Crystal record: Y2P2TeSe (P-1)

This crystal was modelled from YPSe (P21/m) by replacing 50% of the Se by Te in an ordered pattern.

Structure relaxed by PBEsol in the program GPAW. Also run on that structure: MGGAC (VASP). Relaxed separately: the machine-learned potential PET-MAD-S 1.6 and r2SCAN (VASP).

Computing times, on virtual CPUs of a shared Intel Xeon server
Method | k-points | One run
PBEsol (GPAW) | 6×6×4 | 3.4 min on 6 CPUs
r2SCAN (VASP) | 6×6×4 | not given
MGGAC (VASP) | 6×6×4 | not given
HSE06 (VASP) | 4×4×2 | not given
HSEsol (VASP) | 4×4×2 | not given
PET-MAD-S 1.6 | n/a | under 1 s on 1 CPU
One run is the wall time to compute the 12-atom cell from scratch, at fixed geometry with those k-points, plus any analysis of its bands, orbitals and charges, which differs between methods.

The formation energy's elemental references include orthorhombic P. MGGAC is a meta-GGA whose exchange comes from a model hole and depends on the kinetic energy density alone. The density of states is a broadened average over interpolated bands, and can be 20% or more from the value at the Fermi level itself.

The crystal is triclinic (P-1). Its primitive cell in extended XYZ format, in Å:
12
Lattice="3.9031 3.8038 -0.0161 3.9074 -3.8083 -0.0161 -3.6282 0.0022 -8.789" pbc="T T T"
P 2.955 -0.963 -8.761
P -0.978 -0.948 -8.733
P 5.133 0.958 -0.076
P 1.255 0.948 -0.072
Te 1.113 -0.952 -3.403
Te -0.836 0.952 -5.402
Se 5.013 -0.954 -3.228
Se 3.074 0.95 -5.609
Y 1.097 -0.955 -6.609
Y 1.103 2.855 -6.541
Y 3.087 -2.853 -2.213
Y 3.077 0.948 -2.28

Method | Formation energy (eV/atom) | Volume per atom (Å³) | Bulk modulus (GPa) | Density of states within 0.4 eV of E_F (states/eV per atom)
PBEsol | −1.317 | 21.81 | n/a | 0.23
PET-MAD-S 1.6 | −1.453 | 23.07 | 67 | n/a
r2SCAN | −1.425 | 23.35 | n/a | 0.20
MGGAC | n/a | n/a | n/a | 0.19

It has no band gap in PBEsol.

At 0 K, PET-MAD-S 1.6 finds no imaginary vibration in a supercell of 48 atoms. Its PBEsol energy of mixing from YPSe and YPTe in the P21/m structure is +32 meV/atom.